Relaxed structures: V2NAs

In V2NAs, one V atom in 16 was replaced by Nb or Sn. All runs used one cell of 32 atoms, in which the atoms and the lattice relaxed.

V2NAs (P63/mmc), relaxed in SG4 (VASP):
{"group": "P6_3/mmc", "cell": {"a": 3.028, "c": 11.448}, "sites": [["As", "2c", "1/3", "2/3", 0.25], ["N", "2a", 0, 0, 0], ["V", "4f", "1/3", "2/3", 0.5878]]}

V2NAs (P63/mmc), relaxed in r2SCAN+D3(BJ) (our DFT code):
{"group": "P6_3/mmc", "cell": {"a": 3.061, "c": 11.272}, "sites": [["As", "2d", "1/3", "2/3", 0.75], ["N", "2a", 0, 0, 0], ["V", "4f", "1/3", "2/3", 0.0882]]}

V2NAs (P63/mmc), relaxed in HSE06 (our DFT code):
{"group": "P6_3/mmc", "cell": {"a": 3.107, "c": 10.944}, "sites": [["As", "2c", "1/3", "2/3", 0.25], ["N", "2a", 0, 0, 0], ["V", "4f", "1/3", "2/3", 0.5857]]}

Nb substituting for V in V2NAs (P63/mmc), 1 in 16, relaxed in r2SCAN (our DFT code):
{"group": "P3m1", "cell": {"a": 6.196, "c": 11.354}, "sites": [["As", "1a", 0, 0, 0.2494], ["As", "1c", "2/3", "1/3", 0.7512], ["As", "3d", 0.0012, 0.5006, 0.2486], ["As", "3d", 0.1726, 0.3452, 0.7539], ["N", "1b", "1/3", "2/3", 0.0008], ["N", "1b", "1/3", "2/3", 0.4996], ["N", "3d", 0.3321, 0.166, 0.001], ["N", "3d", 0.3429, 0.1715, 0.4952], ["Nb", "1a", 0, 0, 0.5935], ["V", "1a", 0, 0, 0.9113], ["V", "1c", "2/3", "1/3", 0.0882], ["V", "1c", "2/3", "1/3", 0.4104], ["V", "3d", 0.0018, 0.5009, 0.5868], ["V", "3d", 0.1664, 0.3327, 0.0877], ["V", "3d", 0.1683, 0.3367, 0.4103], ["V", "3d", 0.5005, 0.0009, 0.9151]]}

Nb substituting for V in V2NAs (P63/mmc), 1 in 16, relaxed in PBEsol (our DFT code):
{"group": "P3m1", "cell": {"a": 6.098, "c": 11.451}, "sites": [["As", "1a", 0, 0, 0.2494], ["As", "1c", "2/3", "1/3", 0.7512], ["As", "3d", 0.0014, 0.5007, 0.2487], ["As", "3d", 0.1732, 0.3463, 0.7542], ["N", "1b", "1/3", "2/3", 0.0009], ["N", "1b", "1/3", "2/3", 0.4997], ["N", "3d", 0.3322, 0.1661, 0.001], ["N", "3d", 0.3416, 0.1708, 0.4951], ["Nb", "1a", 0, 0, 0.5945], ["V", "1a", 0, 0, 0.9106], ["V", "1c", "2/3", "1/3", 0.0883], ["V", "1c", "2/3", "1/3", 0.41], ["V", "3d", 0, 0.5, 0.5864], ["V", "3d", 0.1661, 0.3321, 0.0875], ["V", "3d", 0.1682, 0.3364, 0.4105], ["V", "3d", 0.5005, 0.001, 0.9151]]}

Nb substituting for V in V2NAs (P63/mmc), 1 in 16, relaxed in SG4 (VASP):
{"group": "P3m1", "cell": {"a": 6.088, "c": 11.488}, "sites": [["As", "1a", 0, 0, 0.2494], ["As", "1c", "2/3", "1/3", 0.7513], ["As", "3d", 0.0011, 0.5006, 0.2487], ["As", "3d", 0.1731, 0.3463, 0.7541], ["N", "1b", "1/3", "2/3", 0.0009], ["N", "1b", "1/3", "2/3", 0.4997], ["N", "3d", 0.3322, 0.1661, 0.001], ["N", "3d", 0.3412, 0.1706, 0.4952], ["Nb", "1a", 0, 0, 0.5943], ["V", "1a", 0, 0, 0.9105], ["V", "1c", "2/3", "1/3", 0.0883], ["V", "1c", "2/3", "1/3", 0.4101], ["V", "3d", 0.0001, 0.5, 0.5865], ["V", "3d", 0.1661, 0.3322, 0.0877], ["V", "3d", 0.1682, 0.3364, 0.4104], ["V", "3d", 0.5005, 0.001, 0.9149]]}

Nb substituting for V in V2NAs (P63/mmc), 1 in 16, relaxed in r2SCAN+D3(BJ) (our DFT code):
{"group": "P3m1", "cell": {"a": 6.156, "c": 11.314}, "sites": [["As", "1a", 0, 0, 0.2494], ["As", "1c", "2/3", "1/3", 0.7512], ["As", "3d", 0.0013, 0.5007, 0.2486], ["As", "3d", 0.1729, 0.3457, 0.7541], ["N", "1b", "1/3", "2/3", 0.001], ["N", "1b", "1/3", "2/3", 0.4996], ["N", "3d", 0.3319, 0.1659, 0.001], ["N", "3d", 0.3428, 0.1714, 0.495], ["Nb", "1a", 0, 0, 0.594], ["V", "1a", 0, 0, 0.9104], ["V", "1c", "2/3", "1/3", 0.0887], ["V", "1c", "2/3", "1/3", 0.4096], ["V", "3d", 0.0013, 0.5007, 0.587], ["V", "3d", 0.1663, 0.3325, 0.0881], ["V", "3d", 0.1683, 0.3366, 0.41], ["V", "3d", 0.5005, 0.0011, 0.9149]]}

Nb substituting for V in V2NAs (P63/mmc), 1 in 16, relaxed in HSE06 (our DFT code):
{"group": "P3m1", "cell": {"a": 6.257, "c": 10.97}, "sites": [["As", "1a", 0, 0, 0.2494], ["As", "1c", "2/3", "1/3", 0.7511], ["As", "3d", 0.0021, 0.5011, 0.2485], ["As", "3d", 0.1717, 0.3435, 0.7539], ["N", "1b", "1/3", "2/3", 0.0004], ["N", "1b", "1/3", "2/3", 0.5007], ["N", "3d", 0.3333, 0.1667, 0.001], ["N", "3d", 0.3447, 0.1723, 0.4953], ["Nb", "1a", 0, 0, 0.5903], ["V", "1a", 0, 0, 0.9148], ["V", "1c", "2/3", "1/3", 0.0862], ["V", "1c", "2/3", "1/3", 0.4124], ["V", "3d", 0.004, 0.502, 0.585], ["V", "3d", 0.1662, 0.3324, 0.0852], ["V", "3d", 0.1692, 0.3383, 0.4122], ["V", "3d", 0.5003, 0.0005, 0.9171]]}

Sn substituting for V in V2NAs (P63/mmc), 1 in 16, relaxed in r2SCAN (our DFT code):
{"group": "P3m1", "cell": {"a": 6.245, "c": 11.539}, "sites": [["As", "1a", 0, 0, 0.2492], ["As", "1c", "2/3", "1/3", 0.7441], ["As", "3d", 0.0054, 0.5027, 0.2465], ["As", "3d", 0.1819, 0.3639, 0.7667], ["N", "1b", "1/3", "2/3", 0.0062], ["N", "1b", "1/3", "2/3", 0.5026], ["N", "3d", 0.3309, 0.1654, 0.0042], ["N", "3d", 0.349, 0.1745, 0.484], ["Sn", "1a", 0, 0, 0.611], ["V", "1a", 0, 0, 0.9129], ["V", "1c", "2/3", "1/3", 0.0917], ["V", "1c", "2/3", "1/3", 0.4003], ["V", "3d", 0.1648, 0.3296, 0.0905], ["V", "3d", 0.1706, 0.3412, 0.4048], ["V", "3d", 0.5004, 0.0007, 0.9251], ["V", "3d", 0.5041, 0.0082, 0.5722]]}

Sn substituting for V in V2NAs (P63/mmc), 1 in 16, relaxed in PBEsol (our DFT code):
{"group": "P3m1", "cell": {"a": 6.121, "c": 11.734}, "sites": [["As", "1a", 0, 0, 0.2488], ["As", "1c", "2/3", "1/3", 0.7443], ["As", "3d", 0.0066, 0.5033, 0.2462], ["As", "3d", 0.1818, 0.3637, 0.768], ["N", "1b", "1/3", "2/3", 0.0068], ["N", "1b", "1/3", "2/3", 0.5003], ["N", "3d", 0.3308, 0.1654, 0.0046], ["N", "3d", 0.3499, 0.175, 0.4834], ["Sn", "1a", 0, 0, 0.6095], ["V", "1a", 0, 0, 0.9116], ["V", "1c", "2/3", "1/3", 0.0923], ["V", "1c", "2/3", "1/3", 0.3977], ["V", "3d", 0.1641, 0.3282, 0.0905], ["V", "3d", 0.1691, 0.3382, 0.4049], ["V", "3d", 0.5006, 0.0012, 0.9254], ["V", "3d", 0.5057, 0.0114, 0.5731]]}

Sn substituting for V in V2NAs (P63/mmc), 1 in 16, relaxed in SG4 (VASP):
{"group": "P3m1", "cell": {"a": 6.107, "c": 11.756}, "sites": [["As", "1a", 0, 0, 0.2488], ["As", "1c", "2/3", "1/3", 0.7456], ["As", "3d", 0.0064, 0.5032, 0.2462], ["As", "3d", 0.1816, 0.3631, 0.7671], ["N", "1b", "1/3", "2/3", 0.0063], ["N", "1b", "1/3", "2/3", 0.5004], ["N", "3d", 0.3305, 0.1652, 0.0043], ["N", "3d", 0.3496, 0.1748, 0.484], ["Sn", "1a", 0, 0, 0.6084], ["V", "1a", 0, 0, 0.9109], ["V", "1c", "2/3", "1/3", 0.0922], ["V", "1c", "2/3", "1/3", 0.3983], ["V", "3d", 0.1643, 0.3286, 0.0903], ["V", "3d", 0.1692, 0.3383, 0.4051], ["V", "3d", 0.5009, 0.0018, 0.9246], ["V", "3d", 0.5054, 0.0107, 0.5747]]}

Sn substituting for V in V2NAs (P63/mmc), 1 in 16, relaxed in r2SCAN+D3(BJ) (our DFT code):
{"group": "P3m1", "cell": {"a": 6.204, "c": 11.468}, "sites": [["As", "1a", 0, 0, 0.2493], ["As", "1c", "2/3", "1/3", 0.746], ["As", "3d", 0.0049, 0.5024, 0.2466], ["As", "3d", 0.1812, 0.3624, 0.7648], ["N", "1b", "1/3", "2/3", 0.0055], ["N", "1b", "1/3", "2/3", 0.5029], ["N", "3d", 0.3303, 0.1651, 0.0036], ["N", "3d", 0.3474, 0.1737, 0.4855], ["Sn", "1a", 0, 0, 0.6089], ["V", "1a", 0, 0, 0.9122], ["V", "1c", "2/3", "1/3", 0.092], ["V", "1c", "2/3", "1/3", 0.4009], ["V", "3d", 0.1652, 0.3303, 0.0905], ["V", "3d", 0.1711, 0.3421, 0.4047], ["V", "3d", 0.501, 0.0021, 0.9235], ["V", "3d", 0.5037, 0.0075, 0.575]]}

Sn substituting for V in V2NAs (P63/mmc), 1 in 16, relaxed in HSE06 (our DFT code):
{"group": "P3m1", "cell": {"a": 6.27, "c": 11.307}, "sites": [["As", "1a", 0, 0, 0.2496], ["As", "1c", "2/3", "1/3", 0.7524], ["As", "3d", 0.0076, 0.5038, 0.2456], ["As", "3d", 0.1834, 0.3668, 0.767], ["N", "1b", "1/3", "2/3", 0.0045], ["N", "1b", "1/3", "2/3", 0.5075], ["N", "3d", 0.3303, 0.1652, 0.0047], ["N", "3d", 0.3592, 0.1796, 0.4816], ["Sn", "1a", 0, 0, 0.6131], ["V", "1a", 0, 0, 0.9153], ["V", "1c", "2/3", "1/3", 0.0912], ["V", "1c", "2/3", "1/3", 0.398], ["V", "3d", 0.0002, 0.5001, 0.5664], ["V", "3d", 0.1651, 0.3303, 0.0892], ["V", "3d", 0.1684, 0.3368, 0.4086], ["V", "3d", 0.5032, 0.0063, 0.9263]]}
